Relaxed structures: PuH3

In PuH3, one Pu atom in 12 was replaced by Sc or Cd. All runs used one cell of 48 atoms, in which the atoms and the lattice relaxed.

PuH3 (P-3m1), spin-polarized, relaxed in r2SCAN (VASP):
{"group": "P-3m1", "cell": {"a": 3.741, "c": 13.39}, "sites": [["H", "2c", 0, 0, 0.1211], ["H", "2c", 0, 0, 0.379], ["H", "2d", "1/3", "2/3", 0.0467], ["H", "2d", "1/3", "2/3", 0.204], ["H", "2d", "1/3", "2/3", 0.5467], ["H", "2d", "1/3", "2/3", 0.704], ["Pu", "2d", "1/3", "2/3", 0.3746], ["Pu", "2d", "1/3", "2/3", 0.8746]]}

Sc substituting for Pu in PuH3 (P-3m1), 1 in 12, spin-polarized, relaxed in PBEsol (our DFT code):
{"group": "P31m", "cell": {"a": 6.274, "c": 12.959}, "sites": [["H", "1a", 0, 0, 0.0369], ["H", "1a", 0, 0, 0.1993], ["H", "1a", 0, 0, 0.5467], ["H", "1a", 0, 0, 0.706], ["H", "2b", "1/3", "2/3", 0.0438], ["H", "2b", "1/3", "2/3", 0.1998], ["H", "2b", "1/3", "2/3", 0.5463], ["H", "2b", "1/3", "2/3", 0.6996], ["H", "3c", 0, 0.3147, 0.8815], ["H", "3c", 0, 0.3333, 0.3461], ["H", "3c", 0, 0.335, 0.1364], ["H", "3c", 0, 0.3353, 0.6596], ["H", "3c", 0, 0.662, 0.9486], ["H", "3c", 0, 0.6665, 0.2959], ["H", "3c", 0, 0.6666, 0.4525], ["H", "3c", 0, 0.67, 0.7969], ["Pu", "1a", 0, 0, 0.3748], ["Pu", "2b", "1/3", "2/3", 0.3747], ["Pu", "2b", "1/3", "2/3", 0.8734], ["Pu", "3c", 0, 0.6683, 0.1203], ["Pu", "3c", 0, 0.6684, 0.6245], ["Sc", "1a", 0, 0, 0.8741]]}

Sc substituting for Pu in PuH3 (P-3m1), 1 in 12, spin-polarized, relaxed in r2SCAN (VASP):
{"group": "P31m", "cell": {"a": 6.43, "c": 13.283}, "sites": [["H", "1a", 0, 0, 0.0359], ["H", "1a", 0, 0, 0.2006], ["H", "1a", 0, 0, 0.5482], ["H", "1a", 0, 0, 0.7126], ["H", "2b", "1/3", "2/3", 0.045], ["H", "2b", "1/3", "2/3", 0.2021], ["H", "2b", "1/3", "2/3", 0.5469], ["H", "2b", "1/3", "2/3", 0.7036], ["H", "3c", 0, 0.3107, 0.8745], ["H", "3c", 0, 0.3333, 0.3683], ["H", "3c", 0, 0.3343, 0.6331], ["H", "3c", 0, 0.3344, 0.1273], ["H", "3c", 0, 0.6592, 0.952], ["H", "3c", 0, 0.6615, 0.7979], ["H", "3c", 0, 0.6669, 0.2959], ["H", "3c", 0, 0.6669, 0.4546], ["Pu", "1a", 0, 0, 0.3753], ["Pu", "2b", "1/3", "2/3", 0.3753], ["Pu", "2b", "1/3", "2/3", 0.8752], ["Pu", "3c", 0, 0.6675, 0.6266], ["Pu", "3c", 0, 0.6676, 0.1221], ["Sc", "1a", 0, 0, 0.8746]]}
